Relaxed structures: In6AsSb5

One point defect at a time was put into In6AsSb5: In vacancy (site 1 of 6); Sb-on-In antisite (site 6 of 6). The perfect cell has 36 atoms. Its lattice was held, and the atoms relaxed.

In6AsSb5 (P3m1), relaxed in r2SCAN (VASP):
{"group": "P3m1", "cell": {"a": 4.588, "c": 22.463}, "sites": [["As", "1b", "1/3", "2/3", 0.5409], ["In", "1a", 0, 0, 0.5081], ["In", "1a", 0, 0, 0.9982], ["In", "1b", "1/3", "2/3", 0.1681], ["In", "1b", "1/3", "2/3", 0.6587], ["In", "1c", "2/3", "1/3", 0.3379], ["In", "1c", "2/3", "1/3", 0.8284], ["Sb", "1a", 0, 0, 0.3812], ["Sb", "1a", 0, 0, 0.8722], ["Sb", "1b", "1/3", "2/3", 0.042], ["Sb", "1c", "2/3", "1/3", 0.2116], ["Sb", "1c", "2/3", "1/3", 0.7026]]}

A neutral In vacancy (site 1 of 6) in In6AsSb5 (P3m1), 36-atom cell, spin-polarized, relaxed in r2SCAN (VASP):
{"group": "P31m", "cell": {"a": 7.946, "c": 22.463}, "sites": [["As", "3c", 0, 0.6663, 0.4582], ["In", "1a", 0, 0, 0.4923], ["In", "2b", "1/3", "2/3", 0.492], ["In", "2b", "1/3", "2/3", 0.9975], ["In", "3c", 0, 0.3203, 0.1656], ["In", "3c", 0, 0.3345, 0.6653], ["In", "3c", 0, 0.6665, 0.3389], ["In", "3c", 0, 0.668, 0.8389], ["Sb", "1a", 0, 0, 0.1086], ["Sb", "1a", 0, 0, 0.621], ["Sb", "2b", "1/3", "2/3", 0.1257], ["Sb", "2b", "1/3", "2/3", 0.6203], ["Sb", "3c", 0, 0.3318, 0.2936], ["Sb", "3c", 0, 0.3337, 0.7926], ["Sb", "3c", 0, 0.7058, 0.9654]]}

A neutral In vacancy (site 1 of 6) in In6AsSb5 (P3m1), 36-atom cell, spin-polarized, relaxed in PBEsol (VASP):
{"group": "P31m", "cell": {"a": 7.904, "c": 22.341}, "sites": [["As", "3c", 0, 0.3338, 0.5421], ["In", "1a", 0, 0, 0.5074], ["In", "2b", "1/3", "2/3", 0.0062], ["In", "2b", "1/3", "2/3", 0.5078], ["In", "3c", 0, 0.3308, 0.1582], ["In", "3c", 0, 0.3338, 0.6618], ["In", "3c", 0, 0.6653, 0.3331], ["In", "3c", 0, 0.6813, 0.8362], ["Sb", "1a", 0, 0, 0.3782], ["Sb", "1a", 0, 0, 0.8961], ["Sb", "2b", "1/3", "2/3", 0.3792], ["Sb", "2b", "1/3", "2/3", 0.8764], ["Sb", "3c", 0, 0.2766, 0.0317], ["Sb", "3c", 0, 0.6648, 0.2058], ["Sb", "3c", 0, 0.6685, 0.708]]}

A neutral Sb-on-In antisite (site 6 of 6) in In6AsSb5 (P3m1), 36-atom cell, spin-polarized, relaxed in r2SCAN (VASP):
{"group": "P31m", "cell": {"a": 7.946, "c": 22.463}, "sites": [["As", "1a", 0, 0, 0.4583], ["As", "2b", "1/3", "2/3", 0.4585], ["In", "1a", 0, 0, 0.3409], ["In", "2b", "1/3", "2/3", 0.3409], ["In", "2b", "1/3", "2/3", 0.8334], ["In", "3c", 0, 0.3328, 0.4898], ["In", "3c", 0, 0.3364, 0.0046], ["In", "3c", 0, 0.666, 0.6587], ["In", "3c", 0, 0.6674, 0.1728], ["Sb", "1a", 0, 0, 0.8323], ["Sb", "1a", 0, 0, 0.966], ["Sb", "2b", "1/3", "2/3", 0.9594], ["Sb", "3c", 0, 0.3329, 0.6167], ["Sb", "3c", 0, 0.3348, 0.13], ["Sb", "3c", 0, 0.6551, 0.785], ["Sb", "3c", 0, 0.6669, 0.2983]]}

A neutral Sb-on-In antisite (site 6 of 6) in In6AsSb5 (P3m1), 36-atom cell, spin-polarized, relaxed in PBEsol (VASP):
{"group": "P31m", "cell": {"a": 7.904, "c": 22.341}, "sites": [["As", "1a", 0, 0, 0.5412], ["As", "2b", "1/3", "2/3", 0.5409], ["In", "1a", 0, 0, 0.6592], ["In", "2b", "1/3", "2/3", 0.1658], ["In", "2b", "1/3", "2/3", 0.659], ["In", "3c", 0, 0.3332, 0.3414], ["In", "3c", 0, 0.3334, 0.8272], ["In", "3c", 0, 0.664, 0.9958], ["In", "3c", 0, 0.6672, 0.5102], ["Sb", "1a", 0, 0, 0.0361], ["Sb", "1a", 0, 0, 0.1685], ["Sb", "2b", "1/3", "2/3", 0.0402], ["Sb", "3c", 0, 0.3334, 0.7017], ["Sb", "3c", 0, 0.3453, 0.2148], ["Sb", "3c", 0, 0.6663, 0.8703], ["Sb", "3c", 0, 0.6665, 0.383]]}
